Relaxed structures: VMo2

In VMo2, every Mo atom was replaced by Cr or Nb. Each began in the structure of VMo2, and the atoms and the lattice relaxed within its symmetry.

VMo2 (I4/mmm), relaxed in SCAN+rVV10 (VASP):
{"group": "I4/mmm", "cell": {"a": 3.083, "c": 9.248}, "sites": [["Mo", "4e", 0, 0, 0.3344], ["V", "2a", 0, 0, 0]]}

VCr2 (I4/mmm), relaxed in LDA (GPAW):
{"group": "I4/mmm", "cell": {"a": 2.825, "c": 8.519}, "sites": [["Cr", "4e", 0, 0, 0.3299], ["V", "2a", 0, 0, 0]]}

VCr2 (I4/mmm), relaxed in SCAN+rVV10 (VASP):
{"group": "I4/mmm", "cell": {"a": 2.851, "c": 8.602}, "sites": [["Cr", "4e", 0, 0, 0.3287], ["V", "2a", 0, 0, 0]]}

VNb2 (I4/mmm), unstable to distortion according to a learned potential, relaxed in PBEsol (VASP):
{"group": "I4/mmm", "cell": {"a": 3.162, "c": 9.598}, "sites": [["Nb", "4e", 0, 0, 0.3394], ["V", "2a", 0, 0, 0]]}

VNb2 (I4/mmm), unstable to distortion according to a learned potential, relaxed in LDA (GPAW):
{"group": "I4/mmm", "cell": {"a": 3.135, "c": 9.509}, "sites": [["Nb", "4e", 0, 0, 0.3393], ["V", "2a", 0, 0, 0]]}

VNb2 (I4/mmm), unstable to distortion according to a learned potential, relaxed in SCAN+rVV10 (VASP):
{"group": "I4/mmm", "cell": {"a": 3.178, "c": 9.642}, "sites": [["Nb", "4e", 0, 0, 0.34], ["V", "2a", 0, 0, 0]]}

VNb2 (I4/mmm), held on the lattice of VMo2, relaxed in r2SCAN (VASP):
{"group": "I4/mmm", "cell": {"a": 3.095, "c": 9.282}, "sites": [["Nb", "4e", 0, 0, 0.3391], ["V", "2a", 0, 0, 0]]}

VNb2 (I4/mmm), held on the lattice of VMo2, relaxed in PBEsol (VASP):
{"group": "I4/mmm", "cell": {"a": 3.072, "c": 9.213}, "sites": [["Nb", "4e", 0, 0, 0.3388], ["V", "2a", 0, 0, 0]]}

VNb2 (I4/mmm), held on the lattice of VMo2, relaxed in LDA (GPAW):
{"group": "I4/mmm", "cell": {"a": 3.047, "c": 9.134}, "sites": [["Nb", "4e", 0, 0, 0.3386], ["V", "2a", 0, 0, 0]]}

VNb2 (I4/mmm), held on the lattice of VMo2, relaxed in SCAN+rVV10 (VASP):
{"group": "I4/mmm", "cell": {"a": 3.083, "c": 9.249}, "sites": [["Nb", "4e", 0, 0, 0.3391], ["V", "2a", 0, 0, 0]]}
